Relaxed structures: In3PAs2

In In3PAs2, every P atom was replaced by N or Sb. Each began in the structure of In3PAs2, and the atoms and the lattice relaxed within its symmetry.

In3NAs2 (Imm2), relaxed in PBEsol (VASP):
{"group": "Imm2", "cell": {"a": 4.028, "b": 12.232, "c": 5.653}, "sites": [["As", "4d", 0, 0.336, 0.0058], ["In", "2b", 0, 0.5, 0.306], ["In", "4d", 0, 0.1439, 0.2185], ["N", "2a", 0, 0, 0.9955]]}
